Y2Co4Si3P (P4mm)

The starting structure is a calculated one, made by putting other elements into a structure from the Materials Project or the Crystallography Open Database and relaxing it with the learned potential PET-OMat.

We optimised the atoms and lattice with plane-wave r2SCAN in VASP, keeping the symmetry. We then ran the hybrid HSE06 (VASP) on the result. For comparison we relaxed it with PBEsol (VASP).

Computing times, on virtual CPUs of a shared Intel Xeon server
Method | k-points | One run
r2SCAN (VASP) | 9×9×4 | not given
r2SCAN (GPAW) | 9×9×4 | 10 min on 8 CPUs
PBEsol (VASP) | 9×9×4 | not given
mBEEF (VASP) | 9×9×4 | not given
HSE06 (VASP) | 8×8×4 | not given
PBEsol+DMFT (w2dynamics) | 10×10×4 | not given
One run is the wall time to compute the 10-atom cell from scratch, at fixed geometry with those k-points, plus any analysis of its bands, orbitals and charges, which differs between methods. HSE06 (VASP) takes its exact exchange from every second k-point along each axis. DMFT's k-points and times are for primitive cells, which can have fewer atoms, and one run covers its bands and all the iterations of its loop.

r2SCAN tends to overstate a metal's moments. The formation energy's elemental references include orthorhombic P. HSE06 tends to make a metal's bands too wide and its moments too large, so a GGA is often nearer to measurement. The density of states is a broadened average over interpolated bands, and can be 20% or more from the value at the Fermi level itself. The spins were started parallel, and another order may lie lower. The k-mesh alone can make changes of about 3% in the density of states, so its trend here is hardly resolved.

The crystal is tetragonal (P4mm). Its primitive cell in extended XYZ format, in Å:
10
Lattice="2.7348 0 2.7348 2.7348 0 -2.7348 0 9.5362 0" pbc="T T T"
Si 0 3.491 0
Si 0 5.987 0
Si 2.735 8.305 0
P 2.735 1.227 0
Co 1.367 2.311 1.367
Co 1.367 2.311 -1.367
Co 1.367 7.161 1.367
Co 1.367 7.161 -1.367
Y 0 0.016 0
Y 2.735 4.731 0

Formation energy (eV/atom): r2SCAN gives −0.871, PBEsol gives −0.977
Spin moment per atom (μB): r2SCAN gives 0.14, HSE06 gives 0.14, PBEsol gives 0.07
Volume per atom (Å³): r2SCAN gives 14.26, PBEsol gives 13.96
Density of states at E_F (states/eV per atom): r2SCAN gives 0.46, HSE06 gives 0.23, PBEsol gives 0.63

It has no band gap in r2SCAN, and the states at the Fermi level are mainly Co d. It has none in HSE06 either. Dynamical mean-field theory (PBEsol+DMFT in w2dynamics; U = 7.3 eV and J = 0.88 eV on Co d; a static U of 2 eV on P p) describes the paramagnet at 600 K. Such results depend on U and J, and some true Mott insulators stay metals. The paramagnet is a Fermi liquid. It has a mass enhancement of 1.4 and no large unscreened d moment.

At 0 K, the machine-learned potential PET-OMat-S finds no imaginary vibration in a supercell of 40 atoms.